Mg2CuV2O8 (P21/c)

The starting structure is Materials Project mp-1193941.

VASP relaxed the atoms and the lattice in PBE+U, with PBE PAW potentials (O, Mg, V_pv, Cu), a 520 eV cutoff, Gaussian smearing of 0.05 eV, U = 3.25 eV on V d and 4×3×4 k-points along the computed cell's own vectors. r2SCAN was run once at that geometry, with no U, from the same starting spins. The spins are collinear and spin–orbit coupling is left out, so no moment has an orbital part. An atom's moment is the part within a sphere round it, so the atoms' moments needn't add up to the cell's. In a test, a search of spin orders like the one below ended with antiparallel spins for three in four known antiferromagnets, and with parallel ones for seven in eight ferromagnets.

Computing times, on virtual CPUs of a shared Intel Xeon server
Method | k-points | Work | Runs | Total CPU time
PBE+U (VASP) | 4×3×4 | 1 cell of 26 atoms, relaxed | 3 | 1.9 h
r2SCAN (VASP) | 4×3×4 | 1 cell of 26 atoms, fixed geometry | 1 | 90 min
A total includes any relaxation, mostly from another method's geometry, and further runs for band edges, spin states, other properties or references, whose cells and meshes can differ.

The PBE+U formation energy is against the pure elements, each relaxed by the same method but with no U on V. It includes the fitted corrections of Wang et al. (2021) that the Materials Project uses: −0.687 eV for each O and −1.700 eV for each V. In a test on known compounds, such values lay typically 0.05 eV per atom from measured enthalpies, and over 0.18 in one case of ten. It doesn't show whether the crystal is stable against other compounds.

Property | Method and value
Net spin moment of the 26-atom cell | PBE+U gives 2.00 μB, r2SCAN gives 1.99 μB
Formation energy | PBE+U gives −2.396 eV/atom
Volume | PBE+U gives 11.60 Å³ per atom

In PBE+U the state given has parallel spins, and a gap at the computed k-points. Its spins started with sizes of 3 μB on V and 1 μB on Cu. The crystal was first relaxed from a start with parallel spins, and one other pattern of signs was then tried at that geometry. The first state is the one given. The other had antiparallel spins that cancel, and lay 1 meV per atom of Cu above it. So small a difference leaves the true order open. The relaxation kept the symmetry of the atoms and their starting spins. Any distortions of under 0.02 Å were then averaged out.

The crystal is monoclinic, P21/c (No. 14), with a = 6.466 Å, b = 8.239 Å, c = 6.278 Å, β = 115.6°. These and the sites are of the conventional cell, and the computed one has 26 atoms.

Element | Site | Position | Spin moment in PBE+U (μB) | Spin moment in r2SCAN (μB)
O | 4e | 0.5059, 0.2618, 0.0015 | 0.08 | 0.07
O | 4e | 0.0025, 0.7716, 0.2609 | 0.01 | 0.01
O | 4e | 0.2538, 0.0008, 0.0740 | 0.00 | 0.00
O | 4e | 0.2756, 0.4992, 0.1410 | 0.06 | 0.06
Mg | 4e | 0.2281, 0.7509, 0.1142 | 0.00 | 0.00
V | 4e | 0.2577, 0.3755, 0.3606 | 0.04 | 0.02
Cu | 2d | 1/2, 0, 1/2 | 0.57 | 0.64